Crystal record: CeNi (R-3m)

CeNi was modelled from CeNi (Cmcm) by relaxing it anew from the CuPt type structure.

How was it computed?
We optimised the atoms and lattice with plane-wave PBEsol in our DFT code, keeping the symmetry. For comparison we relaxed it with the hybrid HSEsol+SOC (our DFT code).

Computing times, on virtual CPUs of a shared AMD EPYC server
Method | k-points | One run
PBEsol (our DFT code) | 13×13×13 | 22 s on 1 CPU
OFR2 (VASP) | 13×13×13 | not given
HSEsol+SOC (our DFT code) | 11×11×11 | 16 min on 16 CPUs
RPA@r2SCAN (VASP) | n/a | not given
One run is the wall time to compute the 2-atom cell from scratch, at fixed geometry with those k-points, plus any analysis of its bands, orbitals and charges, which differs between methods. The RPA's time for a cell covers about twenty starts of its program, on the primitive cell and several k-meshes, which count as one run.

A machine-learned potential finds that this structure, once disturbed, distorts and gains at least 128 meV per atom. The properties listed below are for a state with no moment on Ni. The Fermi velocity is from interpolated bands, which at times puts it 10 to 20% too low. HSEsol+SOC tends to make a metal's bands too wide and its moments too large, so a GGA is often nearer to measurement. HSEsol is HSE06's screened hybrid on PBEsol in place of PBE. The density of states is a broadened average over interpolated bands, and can be 20% or more from the value at the Fermi level itself.

Where are the atoms?
Trigonal, R-3m (No. 166, hexagonal axes), with a = 2.923 Å, c = 13.902 Å
Ce 3a (0, 0, 0)
Ni 3b (0, 0, 1/2)

What is known of its stability?
At 0 K, PBEsol finds it unstable against strain. In PBEsol another structure, of space group Cmcm, lies 423 meV/atom lower. The RPA's numerical error is about 5 meV per atom in a crystal with a clear gap and 15 in one without, or at times three times that, so it doesn't resolve smaller differences. Its formation energies count from magnetic elements whose own energies can be 0.1 to 0.2 eV per atom off. In RPA@r2SCAN (VASP), at the PBEsol geometry and so with some strain energy, this crystal's formation energy from the elements is 0.054 eV/atom, and another structure, of space group Cmcm, lies 325 meV/atom lower.

What does the calculation predict?
Formation energy (eV/atom): PBEsol gives 0.187
Volume per atom (Å³): PBEsol gives 17.14, HSEsol+SOC gives 17.22
Density of states at E_F (states/eV per atom): PBEsol gives 1.80, HSEsol+SOC gives 0.85
Highest phonon at Γ (cm⁻¹): PBEsol gives 160
Mean Fermi velocity (10⁵ m/s): PBEsol gives 2.5, HSEsol+SOC gives 4.7

It has no band gap in PBEsol, and the states at the Fermi level are mainly Ce f and Ni d. It has none in HSEsol+SOC either. LDA in the program GPAW has no result, as it relaxes the crystal to another structure. OptB86b-vdW in the program VASP has no result, as it relaxes the crystal to another structure.

What has been measured?
A sample of this composition has been made, with a cell that fits Cmcm (Mirmelstein et al., 2018).